Tetragonal AgBSe2 from first principles

AgBSe2 was built from CuInSe2 (I-42d) by replacing Cu by Ag, then replacing In by B.

How was it computed?
Our DFT code relaxed the cell in r2SCAN, with our DFT code's soft PAW datasets, plane waves to 500 eV, Gaussian smearing of 0.02 eV. A copy was also relaxed with the hybrid HSE06 (our DFT code), PBEsol (our DFT code) and the machine-learned potential PET-MAD-S 1.6.

Computing times, on virtual CPUs of a shared Intel Xeon server
Method | k-points | One run
r2SCAN (our DFT code) | 6×6×6 | 98 s on 1 CPU
PBEsol (our DFT code) | 6×6×6 | 63 s on 1 CPU
r2SCAN+SOC (our DFT code) | 6×6×6 | 1.8 min on 2 CPUs
TASK (GPAW) | 6×6×6 | not given
r2SCANh (VASP) | 3×3×3 | not given
HSE06 (our DFT code) | 3×3×3 | 88 s on 1 CPU
PET-MAD-S 1.6 | n/a | under 1 s on 1 CPU
One run is the wall time to compute the 8-atom cell from scratch, at fixed geometry with those k-points, plus any analysis of its bands, orbitals and charges, which differs between methods. Semilocal runs correct the energies, forces and stresses of HSE06 (our DFT code) for a coarse k-mesh, and a single run's time leaves them out.

The HSE06 k-mesh is coarse, which can put its gap about 0.1 eV off.

What does the calculation predict?
Property | r2SCAN | HSE06 | PBEsol | PET-MAD-S 1.6
Band gap (eV) | 2.14 | 2.65 | 1.63 | n/a
Formation energy (eV/atom) | −0.129 | −0.151 | −0.062 | −0.145
Volume per atom (Å³) | 19.11 | 19.07 | 18.59 | 19.13
Harmonic-mean electron mass (m_e) | 0.223 | 0.352 | 0.366 | n/a
Mean electronic permittivity | n/a | n/a | 9.41 | n/a
Highest TO phonon at Γ (cm⁻¹) | 578 | n/a | 579 | 566

In r2SCAN the gap is direct; the valence edge is mainly Se p; the conduction edge is mainly Ag s and Se s.

What is known of its stability?
At 0 K, r2SCAN finds no imaginary vibration at the zone centre, though PBEsol finds it unstable against strain.

Where are the atoms?
The crystal is tetragonal (I-42d). Its primitive cell in extended XYZ format, in Å:
8
Lattice="-2.8938 2.8938 4.5642 2.8938 -2.8938 4.5642 2.8938 2.8938 -4.5642" pbc="T T T"
Ag 0 2.894 2.282
Ag 0 0 0
Se 1.447 0.983 3.423
Se 3.876 1.447 1.141
Se 1.447 1.911 -1.141
Se -0.983 1.447 5.705
B 2.894 0 2.282
B 0 0 4.564

Ag has 4 Se at 2.65 Å; B has 4 Se at 2.09 Å.